Relaxed structures: In2S3

Biaxial strain was applied to In2S3 in the (10-10) plane. Positive strain is tensile. The atoms and the rest of the lattice relaxed, so that the only stress is the imposed one.

In2S3 (R-3c), relaxed in WC (SIESTA):
{"group": "R-3c", "cell": {"a": 6.637, "c": 17.691}, "sites": [["In", "12c", 0, 0, 0.1431], ["S", "18e", 0, 0.2953, 0.75]]}

In2S3 (R-3c), -0.5% biaxial strain in the (10-10) plane, relaxed in HSE06 (our DFT code):
{"group": "C2/c", "cell": {"a": 11.467, "b": 6.554, "c": 6.993, "beta": 123.08}, "sites": [["In", "8f", 0.1061, 0.2493, 0.0664], ["S", "4e", 0, 0.0486, 0.25], ["S", "8f", 0.1491, 0.3991, 0.7497]]}

In2S3 (R-3c), -0.5% biaxial strain in the (10-10) plane, relaxed in PBEsol (our DFT code):
{"group": "C2/c", "cell": {"a": 11.444, "b": 6.54, "c": 6.972, "beta": 123.13}, "sites": [["In", "8f", 0.1062, 0.2494, 0.0668], ["S", "4e", 0, 0.0476, 0.25], ["S", "8f", 0.1484, 0.3983, 0.7497]]}

In2S3 (R-3c), -0.5% biaxial strain in the (10-10) plane, relaxed in r2SCAN (our DFT code):
{"group": "C2/c", "cell": {"a": 11.49, "b": 6.568, "c": 7.016, "beta": 123.05}, "sites": [["In", "8f", 0.1052, 0.2494, 0.0638], ["S", "4e", 0, 0.0499, 0.25], ["S", "8f", 0.1497, 0.3997, 0.7498]]}

In2S3 (R-3c), -0.5% biaxial strain in the (10-10) plane, relaxed in r2SCAN+D4 (VASP):
{"group": "C2/c", "cell": {"a": 11.459, "b": 6.55, "c": 6.989, "beta": 123.1}, "sites": [["In", "8f", 0.1056, 0.2494, 0.065], ["S", "4e", 0, 0.0499, 0.25], ["S", "8f", 0.1497, 0.3996, 0.7498]]}

In2S3 (R-3c), +0.5% biaxial strain in the (10-10) plane, relaxed in HSE06 (our DFT code):
{"group": "C2/c", "cell": {"a": 11.353, "b": 6.62, "c": 7.027, "beta": 122.63}, "sites": [["In", "8f", 0.1044, 0.2506, 0.0649], ["S", "4e", 0, 0.0484, 0.25], ["S", "8f", 0.1494, 0.3994, 0.7502]]}

In2S3 (R-3c), +0.5% biaxial strain in the (10-10) plane, relaxed in PBEsol (our DFT code):
{"group": "C2/c", "cell": {"a": 11.329, "b": 6.606, "c": 7.005, "beta": 122.66}, "sites": [["In", "8f", 0.1045, 0.2505, 0.0651], ["S", "4e", 0, 0.047, 0.25], ["S", "8f", 0.1488, 0.3989, 0.7503]]}

In2S3 (R-3c), +0.5% biaxial strain in the (10-10) plane, relaxed in r2SCAN (our DFT code):
{"group": "C2/c", "cell": {"a": 11.378, "b": 6.634, "c": 7.049, "beta": 122.58}, "sites": [["In", "8f", 0.1035, 0.2506, 0.0623], ["S", "4e", 0, 0.0495, 0.25], ["S", "8f", 0.15, 0.4, 0.7502]]}

In2S3 (R-3c), +0.5% biaxial strain in the (10-10) plane, relaxed in r2SCAN+D4 (VASP):
{"group": "C2/c", "cell": {"a": 11.347, "b": 6.616, "c": 7.021, "beta": 122.62}, "sites": [["In", "8f", 0.1039, 0.2506, 0.0634], ["S", "4e", 0, 0.0494, 0.25], ["S", "8f", 0.15, 0.4, 0.7502]]}

In2S3 (R-3c), +1% biaxial strain in the (10-10) plane, relaxed in HSE06 (our DFT code):
{"group": "C2/c", "cell": {"a": 11.3, "b": 6.653, "c": 7.045, "beta": 122.41}, "sites": [["In", "8f", 0.1036, 0.2512, 0.0642], ["S", "4e", 0, 0.0485, 0.25], ["S", "8f", 0.1495, 0.3994, 0.7505]]}

In2S3 (R-3c), +1% biaxial strain in the (10-10) plane, relaxed in PBEsol (our DFT code):
{"group": "C2/c", "cell": {"a": 11.274, "b": 6.639, "c": 7.022, "beta": 122.43}, "sites": [["In", "8f", 0.1036, 0.2511, 0.0643], ["S", "4e", 0, 0.0467, 0.25], ["S", "8f", 0.149, 0.3992, 0.7505]]}

In2S3 (R-3c), +1% biaxial strain in the (10-10) plane, relaxed in r2SCAN (our DFT code):
{"group": "C2/c", "cell": {"a": 11.325, "b": 6.667, "c": 7.066, "beta": 122.35}, "sites": [["In", "8f", 0.1028, 0.2511, 0.0616], ["S", "4e", 0, 0.0494, 0.25], ["S", "8f", 0.1501, 0.4001, 0.7504]]}

In2S3 (R-3c), +1% biaxial strain in the (10-10) plane, relaxed in r2SCAN+D4 (VASP):
{"group": "C2/c", "cell": {"a": 11.294, "b": 6.648, "c": 7.038, "beta": 122.4}, "sites": [["In", "8f", 0.1031, 0.2511, 0.0626], ["S", "4e", 0, 0.0493, 0.25], ["S", "8f", 0.1501, 0.4001, 0.7504]]}

In2S3 (R-3c), +1% biaxial strain in the (10-10) plane, relaxed in WC (SIESTA):
{"group": "C2/c", "cell": {"a": 11.385, "b": 6.703, "c": 7.068, "beta": 122.57}, "sites": [["In", "8f", 0.1051, 0.2511, 0.0687], ["S", "4e", 0, 0.0449, 0.25], ["S", "8f", 0.148, 0.3984, 0.7506]]}

In2S3 (R-3c), +1% biaxial strain in the (10-10) plane, other dimensions held, relaxed in HSE06 (our DFT code):
{"group": "C2/c", "cell": {"a": 11.409, "b": 6.653, "c": 7.059, "beta": 122.6}, "sites": [["In", "8f", 0.1043, 0.2506, 0.0645], ["S", "4e", 0, 0.0486, 0.25], ["S", "8f", 0.1493, 0.3992, 0.7502]]}

In2S3 (R-3c), +1% biaxial strain in the (10-10) plane, other dimensions held, relaxed in PBEsol (our DFT code):
{"group": "C2/c", "cell": {"a": 11.385, "b": 6.639, "c": 7.038, "beta": 122.63}, "sites": [["In", "8f", 0.1043, 0.2505, 0.0645], ["S", "4e", 0, 0.0471, 0.25], ["S", "8f", 0.1488, 0.3988, 0.7502]]}

In2S3 (R-3c), +1% biaxial strain in the (10-10) plane, other dimensions held, relaxed in r2SCAN (our DFT code):
{"group": "C2/c", "cell": {"a": 11.433, "b": 6.667, "c": 7.082, "beta": 122.56}, "sites": [["In", "8f", 0.1035, 0.2506, 0.0619], ["S", "4e", 0, 0.0495, 0.25], ["S", "8f", 0.1499, 0.3998, 0.7502]]}

In2S3 (R-3c), +1% biaxial strain in the (10-10) plane, other dimensions held, relaxed in r2SCAN+D4 (VASP):
{"group": "C2/c", "cell": {"a": 11.401, "b": 6.648, "c": 7.054, "beta": 122.6}, "sites": [["In", "8f", 0.1038, 0.2506, 0.063], ["S", "4e", 0, 0.0495, 0.25], ["S", "8f", 0.1499, 0.3999, 0.7501]]}
